Relaxed structures: V5Al2

Films of V5Al2 with (001) faces were cut to different thicknesses. Each has the bulk's composition, and bare surfaces. Indices refer to the conventional cell of the ordered crystal (C2/m). On the cubic axes of the simpler crystal in which Al and V aren't told apart, (001) is of the type {310}. The in-plane lattice was held at the bulk's, and all atoms relaxed.

V5Al2 (C2/m), relaxed in PBEsol:
{"group": "C2/m", "cell": {"a": 9.194, "b": 3.131, "c": 6.68, "beta": 97.53}, "sites": [["Al", "4i", 0.0784, 0.5, 0.714], ["V", "2a", 0, 0, 0], ["V", "4i", 0.1542, 0, 0.4202], ["V", "4i", 0.1967, 0.5, 0.133]]}

The (001) surface of V5Al2 (C2/m), 6.6 Å film, relaxed in r2SCAN:
7
Lattice="3.1715 0 0 -1.5857 4.6134 0 0 0 18.5656" pbc="T T F"
V 0 1.883 6.736
Al 0 4.508 7.404
V 1.586 2.614 8.345
V 0 0.878 9.283
V 0 3.756 10.221
Al 1.586 1.862 11.162
V 1.586 4.487 11.829

The (001) surface of V5Al2 (C2/m), 6.6 Å film, relaxed in PBEsol:
7
Lattice="3.1315 0 0 -1.5658 4.5971 0 0 0 18.5656" pbc="T T F"
V 0 1.904 6.751
Al 0 4.505 7.396
V 1.566 2.603 8.357
V 0 0.875 9.283
V 0 3.745 10.208
Al 1.566 1.842 11.169
V 1.566 4.443 11.815

The (001) surface of V5Al2 (C2/m), 13.2 Å film, relaxed in r2SCAN:
14
Lattice="3.1715 0 0 -1.5857 4.6134 0 0 0 25.1881" pbc="T T F"
V 0 1.88 6.727
Al 0 4.498 7.363
V 1.586 2.616 8.357
V 0 0.915 9.221
V 0 3.789 10.163
Al 1.586 1.843 11.169
V 1.586 4.422 12.07
V 0 2.827 13.118
Al 1.586 0.792 14.019
V 1.586 3.459 15.026
V 0 1.72 15.967
V 1.586 0.019 16.831
Al 1.586 2.75 17.826
V 0 0.755 18.461

The (001) surface of V5Al2 (C2/m), 13.2 Å film, relaxed in PBEsol:
14
Lattice="3.1315 0 0 -1.5658 4.5971 0 0 0 25.1881" pbc="T T F"
V 0 1.914 6.747
Al 0 4.513 7.369
V 1.566 2.623 8.364
V 0 0.923 9.232
V 0 3.788 10.168
Al 1.566 1.836 11.179
V 1.566 4.393 12.063
V 0 2.829 13.125
Al 1.566 0.789 14.01
V 1.566 3.434 15.02
V 0 1.702 15.956
V 1.566 0.003 16.824
Al 1.566 2.709 17.819
V 0 0.712 18.441

The (001) surface of V5Al2 (C2/m), 19.9 Å film, relaxed in r2SCAN:
21
Lattice="3.1715 0 0 -1.5857 4.6134 0 0 0 31.8107" pbc="T T F"
V 0 1.876 6.726
Al 0 4.494 7.36
V 1.586 2.613 8.355
V 0 0.912 9.221
V 0 3.783 10.162
Al 1.586 1.839 11.159
V 1.586 4.427 12.064
V 0 2.798 13.104
Al 1.586 0.781 14.007
V 1.586 3.47 15.033
V 0 1.757 15.905
V 1.586 0.043 16.778
Al 1.586 2.732 17.804
V 0 0.715 18.707
V 0 3.7 19.747
Al 1.586 1.674 20.651
V 1.586 4.343 21.649
V 0 2.602 22.59
V 1.586 0.9 23.456
Al 1.586 3.632 24.45
V 0 1.637 25.084

The (001) surface of V5Al2 (C2/m), 19.9 Å film, relaxed in PBEsol:
21
Lattice="3.1315 0 0 -1.5658 4.5971 0 0 0 31.8107" pbc="T T F"
V 0 1.91 6.746
Al 0 4.509 7.369
V 1.566 2.616 8.365
V 0 0.918 9.235
V 0 3.783 10.169
Al 1.566 1.831 11.172
V 1.566 4.395 12.06
V 0 2.801 13.114
Al 1.566 0.775 14.006
V 1.566 3.438 15.029
V 0 1.75 15.905
V 1.566 0.062 16.782
Al 1.566 2.725 17.805
V 0 0.7 18.697
V 0 3.702 19.751
Al 1.566 1.669 20.639
V 1.566 4.314 21.642
V 0 2.583 22.576
V 1.566 0.884 23.446
Al 1.566 3.589 24.441
V 0 1.591 25.064
